Relaxed structures: TaMoS4

In TaMoS4, one Mo atom in 4 was replaced by Ga, Nb or Sb. All runs used one cell of 24 atoms, in which the atoms and the lattice relaxed.

Ga substituting for Mo in TaMoS4 (P-6m2), 1 in 4, relaxed in PBE+D3(BJ) (VASP):
{"group": "P-6m2", "cell": {"a": 6.542, "c": 11.937}, "sites": [["Ga", "1a", 0, 0, 0], ["Mo", "3j", 0.5026, 0.0051, 0], ["S", "2g", 0, 0, 0.368], ["S", "2h", "1/3", "2/3", 0.1262], ["S", "6n", 0.0002, 0.5001, 0.3678], ["S", "6n", 0.3422, 0.1711, 0.1287], ["Ta", "1d", "1/3", "2/3", 0.5], ["Ta", "3k", 0.3341, 0.167, 0.5]]}

Sb substituting for Mo in TaMoS4 (P-6m2), 1 in 4, relaxed in PBE+D3(BJ) (VASP):
{"group": "P-6m2", "cell": {"a": 6.61, "c": 11.903}, "sites": [["Mo", "3j", 0.5028, 0.0057, 0], ["S", "2g", 0, 0, 0.369], ["S", "2h", "1/3", "2/3", 0.1254], ["S", "6n", 0.0005, 0.5003, 0.3683], ["S", "6n", 0.3552, 0.1776, 0.1312], ["Sb", "1a", 0, 0, 0], ["Ta", "1d", "1/3", "2/3", 0.5], ["Ta", "3k", 0.335, 0.1675, 0.5]]}
